Relaxed structures: Ni3S4

In Ni3S4, one Ni atom in 12 (6-fold site) was replaced by Mg, Co or Ga. All runs used one cell of 28 atoms, in which the atoms and the lattice relaxed.

Mg substituting for Ni (6-fold site) in Ni3S4 (I41/amd), 1 in 12, relaxed in PBEsol:
{"group": "P2/m", "cell": {"a": 6.61, "b": 6.669, "c": 9.375, "beta": 90.43}, "sites": [["Mg", "1e", 0.5, 0.5, 0], ["Ni", "1b", 0, 0.5, 0], ["Ni", "1c", 0, 0, 0.5], ["Ni", "1g", 0.5, 0, 0.5], ["Ni", "2m", 0.2442, 0, 0.1314], ["Ni", "2n", 0.2421, 0.5, 0.3817], ["Ni", "4o", 0.2506, 0.2484, 0.7481], ["S", "2m", 0.0201, 0, 0.7381], ["S", "2m", 0.4861, 0, 0.7409], ["S", "2n", 0.0198, 0.5, 0.7577], ["S", "2n", 0.4818, 0.5, 0.7398], ["S", "4o", 0.233, 0.2531, 0.9894], ["S", "4o", 0.2481, 0.2301, 0.5087]]}

Co substituting for Ni (6-fold site) in Ni3S4 (I41/amd), 1 in 12, relaxed in PBEsol:
{"group": "P2/m", "cell": {"a": 6.568, "b": 6.571, "c": 9.29, "beta": 90.08}, "sites": [["Co", "1e", 0.5, 0.5, 0], ["Ni", "1b", 0, 0.5, 0], ["Ni", "1c", 0, 0, 0.5], ["Ni", "1g", 0.5, 0, 0.5], ["Ni", "2m", 0.2492, 0, 0.1253], ["Ni", "2n", 0.2503, 0.5, 0.3751], ["Ni", "4o", 0.2506, 0.2497, 0.7504], ["S", "2m", 0.0174, 0, 0.7419], ["S", "2m", 0.4838, 0, 0.7426], ["S", "2n", 0.017, 0.5, 0.7592], ["S", "2n", 0.4835, 0.5, 0.7617], ["S", "4o", 0.2503, 0.2332, 0.5086], ["S", "4o", 0.2531, 0.2697, 0.9921]]}

Ga substituting for Ni (6-fold site) in Ni3S4 (I41/amd), 1 in 12, relaxed in PBEsol:
{"group": "P2/m", "cell": {"a": 6.611, "b": 6.637, "c": 9.37, "beta": 90.17}, "sites": [["Ga", "1e", 0.5, 0.5, 0], ["Ni", "1b", 0, 0.5, 0], ["Ni", "1c", 0, 0, 0.5], ["Ni", "1g", 0.5, 0, 0.5], ["Ni", "2m", 0.2478, 0, 0.1312], ["Ni", "2n", 0.2445, 0.5, 0.38], ["Ni", "4o", 0.2485, 0.2487, 0.7478], ["S", "2m", 0.0179, 0, 0.7388], ["S", "2m", 0.4837, 0, 0.7406], ["S", "2n", 0.0168, 0.5, 0.7577], ["S", "2n", 0.4805, 0.5, 0.7457], ["S", "4o", 0.2375, 0.2574, 0.9898], ["S", "4o", 0.2487, 0.2312, 0.5087]]}
